Relaxed structures: Cd2Zn3S5

One point defect at a time was put into Cd2Zn3S5: S vacancy (site 1 of 5); S vacancy (site 2 of 5); Zn interstitial. The perfect cell has 30 atoms. Its lattice was held, and the atoms relaxed.

A neutral S vacancy (site 1 of 5) in Cd2Zn3S5 (Cm), 30-atom cell, relaxed in PBEsol (VASP):
29
Lattice="0 -6.7614 0 -5.8556 3.3807 0 1.9519 -1.1269 -16.1829" pbc="T T T"
S -0.015 -4.514 -13.649
S -1.954 -1.111 -13.649
S -3.892 2.247 -13.65
Zn -1.954 -3.38 -12.922
Zn -3.905 0.001 -12.922
Zn -0.003 0.002 -12.923
S -1.954 -3.373 -10.555
S -3.911 -0.002 -10.555
S 0.004 -0.002 -10.555
Zn -3.905 -2.253 -9.833
Zn -0.002 -2.253 -9.833
Zn -1.953 1.127 -9.849
S -3.9 -2.263 -7.471
S 0.01 -2.252 -7.471
S -1.954 1.128 -7.482
Cd -1.938 -3.38 -6.439
Cd -3.897 -0.012 -6.439
Cd -0.01 0.006 -6.439
S -1.941 -3.375 -3.872
S -3.903 -0.012 -3.872
S -0.011 0.007 -3.872
Zn -3.904 2.254 -3.456
Zn 0 -4.507 -3.033
Zn -1.952 -1.127 -3.033
S 0 -4.508 -0.751
S -1.952 -1.127 -0.751
Cd -2.382 -3.63 -0.041
Cd -3.903 0.497 -0.041
Cd -5.425 3.132 -0.041

A neutral S vacancy (site 2 of 5) in Cd2Zn3S5 (Cm), 30-atom cell, relaxed in PBEsol (VASP):
29
Lattice="0 -6.7614 0 -5.8556 3.3807 0 1.9519 -1.1269 -16.1829" pbc="T T T"
Cd -0.092 -4.622 -16.119
Cd -1.959 -1.102 -16.086
Cd -3.849 2.149 -16.121
S -3.91 -4.481 -13.6
S -0.038 -4.489 -13.598
S -1.952 -1.102 -13.58
Zn -3.926 0.023 -12.86
Zn 0.001 -6.723 -12.793
Zn -1.977 -3.351 -12.79
S -3.924 0.075 -10.555
S 0 -6.673 -10.462
S -1.984 -3.29 -10.46
Zn -1.999 -5.567 -9.746
Zn 0.011 -2.185 -9.741
Zn -3.921 -2.106 -9.652
S 0.151 -2.228 -7.437
S -2.135 1.151 -7.44
S -3.918 -1.895 -7.309
Cd -0.031 -6.646 -6.684
Cd -1.951 -3.268 -6.684
Cd -3.918 0.253 -5.71
S -1.992 -3.43 -4.083
S 0.008 -0.048 -4.082
Zn -3.921 1.871 -3.592
Zn -0.414 -4.777 -3.154
Zn -1.572 -1.395 -3.159
S -3.924 2.152 -1.171
S -0.006 -4.565 -0.936
S -1.973 -1.193 -0.939

A neutral Zn interstitial in Cd2Zn3S5 (Cm), 30-atom cell, relaxed in PBEsol (VASP):
31
Lattice="0 -6.7614 0 -5.8556 3.3807 0 1.9519 -1.1269 -16.1829" pbc="T T T"
Cd 0.01 -4.502 -16.115
Cd -1.952 -1.138 -16.115
Cd -3.911 2.258 -16.032
S 0 -4.507 -13.628
S -1.952 -1.128 -13.628
S -3.906 2.255 -13.544
Zn -1.927 -3.365 -12.918
Zn -3.905 -0.029 -12.918
Zn -0.027 0.016 -12.917
S -1.869 -3.332 -10.612
S -3.904 -0.096 -10.612
S -0.087 0.05 -10.611
Zn -3.904 -2.309 -9.917
Zn 0.048 -2.226 -9.917
Zn -2.002 1.156 -9.919
Zn -3.904 2.254 -8.577
S -0.057 -2.291 -7.478
S -3.9 -2.186 -7.478
S -1.897 1.095 -7.478
Cd -1.979 -3.397 -6.369
Cd -3.903 0.031 -6.369
Cd 0.028 -0.016 -6.384
S -1.963 -3.388 -3.887
S -3.903 0.013 -3.887
S 0.012 -0.007 -3.904
Zn 0.002 -4.515 -3.215
Zn -1.945 -1.125 -3.215
Zn -3.908 2.257 -3.17
S 0 -4.528 -0.921
S -1.934 -1.117 -0.921
S -3.919 2.263 -0.884
